Relaxed structures: Sc2InN3

In Sc2InN3, one N atom in 15 (site 1 of 2) was replaced by C or Ge. All runs used one cell of 30 atoms, in which the atoms and the lattice relaxed.

C substituting for N (site 1 of 2) in Sc2InN3 (Immm), 1 in 15, relaxed in r2SCAN:
30
Lattice="-4.8634 -2.2948 4.8022 4.8634 2.2948 4.8022 -6.4824 4.5851 0" pbc="T T T"
In 0 0 -0.001
Sc -4.862 2.294 1.616
Sc -1.62 2.291 1.616
N -1.618 0.014 1.686
N -4.865 4.571 1.686
N -6.465 2.297 3.138
N -3.241 2.293 3.094
N -0.018 2.288 3.138
Sc -3.235 0 3.189
Sc 0 0 3.204
Sc -3.247 4.585 3.189
N -4.868 -0.024 4.798
N -1.613 -0.027 4.8
In -8.103 2.281 4.792
In -4.856 2.294 4.827
In -1.626 2.292 4.827
In 1.621 2.304 4.792
N -4.869 4.612 4.8
N -1.615 4.609 4.798
Sc -3.241 -0.018 6.4
Sc 0 0 6.405
Sc -3.242 4.603 6.4
N -6.512 2.289 6.486
C -3.241 2.293 6.452
N 0.029 2.296 6.486
N -1.619 -0.006 7.924
N -4.864 4.591 7.924
Sc -4.88 2.294 8.001
Sc -1.602 2.291 8.001
N -3.241 2.293 9.596

C substituting for N (site 1 of 2) in Sc2InN3 (Immm), 1 in 15, relaxed in PBE:
30
Lattice="-4.8923 -2.3076 4.8279 4.8923 2.3076 4.8279 -6.5209 4.6107 0" pbc="T T T"
Sc -4.891 2.307 1.626
Sc -1.63 2.304 1.626
N -1.627 0.012 1.709
N -4.894 4.599 1.709
N -6.503 2.309 3.141
N -3.26 2.305 3.096
N -0.018 2.302 3.141
Sc -3.255 0.001 3.204
Sc 0 0 3.222
Sc -3.266 4.61 3.204
N -4.897 -0.027 4.824
N -1.622 -0.029 4.825
In -8.15 2.293 4.817
In 1.629 2.317 4.817
N -4.899 4.64 4.825
N -1.624 4.637 4.824
In -4.88 2.306 4.859
In -1.641 2.305 4.859
Sc -3.259 -0.018 6.433
Sc 0 0 6.44
Sc -3.261 4.629 6.433
N -6.551 2.301 6.535
C -3.26 2.305 6.496
N 0.03 2.31 6.535
N -1.629 -0.005 7.951
Sc -4.907 2.307 8.043
Sc -1.613 2.304 8.043
N -4.892 4.615 7.951
N -3.26 2.305 9.648
In 0 0 9.654

Ge substituting for N (site 1 of 2) in Sc2InN3 (Immm), 1 in 15, spin-polarized, relaxed in r2SCAN:
30
Lattice="-4.9184 -2.3045 4.8989 4.9184 2.3045 4.8989 -6.5943 4.686 0" pbc="T T T"
N -3.297 2.343 0.013
Sc -4.925 2.302 1.649
Sc -1.669 2.384 1.649
N -1.633 0.04 1.741
N -4.962 4.646 1.741
N -3.297 2.343 3.06
N -0.014 2.32 3.189
N -6.58 2.366 3.189
Sc 0 0 3.315
Sc -3.282 0.07 3.277
Sc -3.312 4.616 3.277
In -1.514 2.264 4.783
In -5.08 2.422 4.783
N -1.595 -0.105 4.894
N -4.907 -0.05 4.908
In -8.231 2.315 4.876
In 1.637 2.371 4.876
N -1.687 4.736 4.908
N -4.999 4.791 4.894
Sc -3.247 -0.239 6.542
Sc 0 0 6.542
Ge -3.297 2.343 6.466
Sc -3.348 4.925 6.542
N 0.071 2.331 6.666
N -6.665 2.355 6.666
N -1.645 0.008 8.083
N -4.949 4.678 8.083
Sc -1.503 2.26 8.282
Sc -5.091 2.426 8.282
In 0 0 9.789

Ge substituting for N (site 1 of 2) in Sc2InN3 (Immm), 1 in 15, spin-polarized, relaxed in PBE:
30
Lattice="-4.9505 -2.324 4.9174 4.9505 2.324 4.9174 -6.6363 4.7235 0" pbc="T T T"
Sc -4.966 2.32 1.659
Sc -1.67 2.404 1.659
N -1.644 0.043 1.768
N -4.992 4.68 1.768
N -3.318 2.362 3.054
N -0.015 2.333 3.186
N -6.621 2.391 3.186
Sc 0 0 3.328
Sc -3.299 0.085 3.288
Sc -3.337 4.639 3.288
In -1.505 2.287 4.806
In -5.131 2.436 4.806
N -4.946 -0.053 4.923
N -1.605 -0.112 4.923
In -8.289 2.331 4.89
In 1.652 2.393 4.89
N -5.031 4.835 4.923
N -1.691 4.776 4.923
Ge -3.318 2.362 6.487
Sc -3.261 -0.245 6.566
Sc 0 0 6.57
Sc -3.375 4.969 6.566
N -6.707 2.37 6.712
N 0.071 2.354 6.712
N -1.655 0.01 8.1
N -4.981 4.713 8.1
Sc -1.505 2.268 8.311
Sc -5.131 2.455 8.311
In 0 0 9.826
N -3.318 2.362 9.828
